Trigonal Mg2Zn4S5Te from first principles

The starting structure is that of ZnS (P6_3mc), with 1/3 of the Zn replaced by Mg and 1/6 of the S replaced by Te in one ordered arrangement.

r2SCAN: meta-GGA DFT, gave the structure
HSE06: hybrid DFT, relaxed for itself
PBEsol: plane-wave DFT, relaxed for itself

Computing times, on virtual CPUs of a shared AMD EPYC server
Method | k-points | One run
r2SCAN | 4×4×4 | 48 s on 1 CPU
PBEsol | 4×4×4 | 29 s on 1 CPU
r2SCAN+SOC | 4×4×4 | 72 s on 2 CPUs
r2SCANh+SOC | 3×3×3 | 2.7 min on 12 CPUs
HSE06 | 3×3×3 | 48 s on 2 CPUs
One run is the wall time to compute the 12-atom cell from scratch, at fixed geometry with those k-points, plus any analysis of its bands, orbitals and charges, which differs between methods. Semilocal runs correct the energies, forces and stresses of r2SCANh+SOC and HSE06 for a coarse k-mesh, and a single run's time leaves them out.

Spin-orbit coupling is left out of the properties listed below, though the crystal holds Te. The formation energy's elemental references include the S8 molecule. The HSE06 k-mesh is coarse, which can put its gap about 0.05 eV off.

data_Mg2Zn4S5Te
_symmetry_space_group_name_H-M 'P3'
_symmetry_Int_Tables_number 143
_cell_length_a 6.881
_cell_length_b 6.881
_cell_length_c 6.426
_cell_angle_alpha 90
_cell_angle_beta 90
_cell_angle_gamma 120
loop_
_atom_site_label
_atom_site_fract_x
_atom_site_fract_y
_atom_site_fract_z
Mg1 0 0 0.0067
Mg2 0.3333 0.6667 0.9426
S1 0 0 0.3905
S2 0.344 0.0227 0.8735
S3 0.6667 0.3333 0.3744
Zn1 0.337 0.0321 0.5097
Zn2 0.6667 0.3333 0.0066
Te1 0.3333 0.6667 0.3795

Band gap (eV): r2SCAN gives 2.86, HSE06 gives 3.31, PBEsol gives 2.23
Formation energy (eV/atom): r2SCAN gives −1.120, HSE06 gives −1.089, PBEsol gives −0.932
Volume per atom (Å³): r2SCAN gives 21.96, HSE06 gives 22.23, PBEsol gives 21.61
Mean static permittivity: r2SCAN gives 8.4, PBEsol gives 9.0

In r2SCAN the gap is direct; the valence edge is mainly S p and Te p; the conduction edge is mainly Zn s and S s.

At 0 K, r2SCAN finds no imaginary vibration at the zone centre.